Relaxed structures: In6N2P3Sb

Biaxial strain was applied to In6N2P3Sb in the (010) plane. Positive strain is tensile. Indices refer to the conventional cell of the ordered crystal (Pm). The atoms and the rest of the lattice relaxed, so that the only stress is the imposed one.

In6N2P3Sb (Pm), relaxed in PBEsol (VASP):
{"group": "Pm", "cell": {"a": 5.678, "b": 3.946, "c": 12.214, "beta": 90.32}, "sites": [["In", "1a", 0.0542, 0, 0.0232], ["In", "1a", 0.058, 0, 0.3255], ["In", "1a", 0.9891, 0, 0.6468], ["In", "1b", 0.4171, 0.5, 0.8639], ["In", "1b", 0.4742, 0.5, 0.172], ["In", "1b", 0.4802, 0.5, 0.4702], ["N", "1b", 0.2466, 0.5, 0.0238], ["N", "1b", 0.2554, 0.5, 0.3228], ["P", "1a", 0.7516, 0, 0.1728], ["P", "1a", 0.7533, 0, 0.476], ["P", "1b", 0.262, 0.5, 0.6599], ["Sb", "1a", 0.7583, 0, 0.8431]]}

In6N2P3Sb (Pm), -0.5% biaxial strain in the (010) plane, relaxed in r2SCAN (VASP):
{"group": "Pm", "cell": {"a": 5.658, "b": 4.004, "c": 12.194, "beta": 90.29}, "sites": [["In", "1a", 0.0557, 0, 0.022], ["In", "1a", 0.0577, 0, 0.3259], ["In", "1a", 0.9896, 0, 0.6479], ["In", "1b", 0.4225, 0.5, 0.8634], ["In", "1b", 0.4757, 0.5, 0.1717], ["In", "1b", 0.4813, 0.5, 0.4709], ["N", "1b", 0.2465, 0.5, 0.0232], ["N", "1b", 0.2549, 0.5, 0.3229], ["P", "1a", 0.751, 0, 0.1722], ["P", "1a", 0.7514, 0, 0.4768], ["P", "1b", 0.2587, 0.5, 0.6598], ["Sb", "1a", 0.755, 0, 0.8434]]}

In6N2P3Sb (Pm), -0.5% biaxial strain in the (010) plane, relaxed in PBEsol (VASP):
{"group": "Pm", "cell": {"a": 5.65, "b": 3.963, "c": 12.153, "beta": 90.32}, "sites": [["In", "1a", 0.0553, 0, 0.0232], ["In", "1a", 0.0591, 0, 0.3254], ["In", "1a", 0.9896, 0, 0.6468], ["In", "1b", 0.4177, 0.5, 0.8639], ["In", "1b", 0.4749, 0.5, 0.172], ["In", "1b", 0.4808, 0.5, 0.4704], ["N", "1b", 0.2459, 0.5, 0.0239], ["N", "1b", 0.2548, 0.5, 0.3228], ["P", "1a", 0.7507, 0, 0.1727], ["P", "1a", 0.7525, 0, 0.4758], ["P", "1b", 0.2614, 0.5, 0.66], ["Sb", "1a", 0.7574, 0, 0.8431]]}

In6N2P3Sb (Pm), +0.5% biaxial strain in the (010) plane, relaxed in r2SCAN (VASP):
{"group": "Pm", "cell": {"a": 5.715, "b": 3.967, "c": 12.316, "beta": 90.29}, "sites": [["In", "1a", 0.0539, 0, 0.0227], ["In", "1a", 0.056, 0, 0.3259], ["In", "1a", 0.9885, 0, 0.6476], ["In", "1b", 0.4196, 0.5, 0.8635], ["In", "1b", 0.4743, 0.5, 0.1718], ["In", "1b", 0.4802, 0.5, 0.4702], ["N", "1b", 0.2479, 0.5, 0.0232], ["N", "1b", 0.2561, 0.5, 0.3227], ["P", "1a", 0.7527, 0, 0.1725], ["P", "1a", 0.7533, 0, 0.4769], ["P", "1b", 0.2599, 0.5, 0.6595], ["Sb", "1a", 0.7576, 0, 0.8434]]}

In6N2P3Sb (Pm), +0.5% biaxial strain in the (010) plane, relaxed in PBEsol (VASP):
{"group": "Pm", "cell": {"a": 5.707, "b": 3.931, "c": 12.276, "beta": 90.32}, "sites": [["In", "1a", 0.0531, 0, 0.0232], ["In", "1a", 0.0568, 0, 0.3256], ["In", "1a", 0.9887, 0, 0.6468], ["In", "1b", 0.4168, 0.5, 0.864], ["In", "1b", 0.4736, 0.5, 0.172], ["In", "1b", 0.4796, 0.5, 0.47], ["N", "1b", 0.2473, 0.5, 0.0238], ["N", "1b", 0.256, 0.5, 0.3227], ["P", "1a", 0.7525, 0, 0.1728], ["P", "1a", 0.7541, 0, 0.4762], ["P", "1b", 0.2624, 0.5, 0.6599], ["Sb", "1a", 0.7591, 0, 0.843]]}

In6N2P3Sb (Pm), +1% biaxial strain in the (010) plane, relaxed in r2SCAN (VASP):
{"group": "Pm", "cell": {"a": 5.744, "b": 3.95, "c": 12.378, "beta": 90.29}, "sites": [["In", "1a", 0.053, 0, 0.0229], ["In", "1a", 0.0552, 0, 0.326], ["In", "1a", 0.9881, 0, 0.6474], ["In", "1b", 0.4186, 0.5, 0.8636], ["In", "1b", 0.4736, 0.5, 0.1719], ["In", "1b", 0.4797, 0.5, 0.47], ["N", "1b", 0.2485, 0.5, 0.0232], ["N", "1b", 0.2566, 0.5, 0.3227], ["P", "1a", 0.7535, 0, 0.1726], ["P", "1a", 0.7541, 0, 0.477], ["P", "1b", 0.2604, 0.5, 0.6595], ["Sb", "1a", 0.7586, 0, 0.8434]]}

In6N2P3Sb (Pm), +1% biaxial strain in the (010) plane, relaxed in PBEsol (VASP):
{"group": "Pm", "cell": {"a": 5.735, "b": 3.916, "c": 12.337, "beta": 90.32}, "sites": [["In", "1a", 0.0521, 0, 0.0231], ["In", "1a", 0.0557, 0, 0.3257], ["In", "1a", 0.9883, 0, 0.6468], ["In", "1b", 0.4166, 0.5, 0.8641], ["In", "1b", 0.473, 0.5, 0.172], ["In", "1b", 0.479, 0.5, 0.4698], ["N", "1b", 0.248, 0.5, 0.0238], ["N", "1b", 0.2565, 0.5, 0.3226], ["P", "1a", 0.7534, 0, 0.1728], ["P", "1a", 0.7548, 0, 0.4764], ["P", "1b", 0.2628, 0.5, 0.6598], ["Sb", "1a", 0.7599, 0, 0.8429]]}

In6N2P3Sb (Pm), +1% biaxial strain in the (010) plane, other dimensions held, relaxed in r2SCAN (VASP):
{"group": "Pm", "cell": {"a": 5.744, "b": 3.985, "c": 12.378, "beta": 90.29}, "sites": [["In", "1a", 0.0535, 0, 0.0226], ["In", "1a", 0.0554, 0, 0.326], ["In", "1a", 0.989, 0, 0.6476], ["In", "1b", 0.4205, 0.5, 0.8638], ["In", "1b", 0.474, 0.5, 0.1718], ["In", "1b", 0.4805, 0.5, 0.47], ["N", "1b", 0.248, 0.5, 0.0231], ["N", "1b", 0.2564, 0.5, 0.3227], ["P", "1a", 0.7527, 0, 0.1725], ["P", "1a", 0.7533, 0, 0.4771], ["P", "1b", 0.2593, 0.5, 0.6595], ["Sb", "1a", 0.7574, 0, 0.8433]]}

In6N2P3Sb (Pm), +1% biaxial strain in the (010) plane, other dimensions held, relaxed in PBEsol (VASP):
{"group": "Pm", "cell": {"a": 5.735, "b": 3.946, "c": 12.337, "beta": 90.32}, "sites": [["In", "1a", 0.0528, 0, 0.0231], ["In", "1a", 0.0562, 0, 0.3257], ["In", "1a", 0.989, 0, 0.6469], ["In", "1b", 0.4175, 0.5, 0.8643], ["In", "1b", 0.4734, 0.5, 0.172], ["In", "1b", 0.4798, 0.5, 0.4698], ["N", "1b", 0.2475, 0.5, 0.0237], ["N", "1b", 0.2563, 0.5, 0.3227], ["P", "1a", 0.7527, 0, 0.1728], ["P", "1a", 0.7541, 0, 0.4765], ["P", "1b", 0.2618, 0.5, 0.6598], ["Sb", "1a", 0.7591, 0, 0.8429]]}
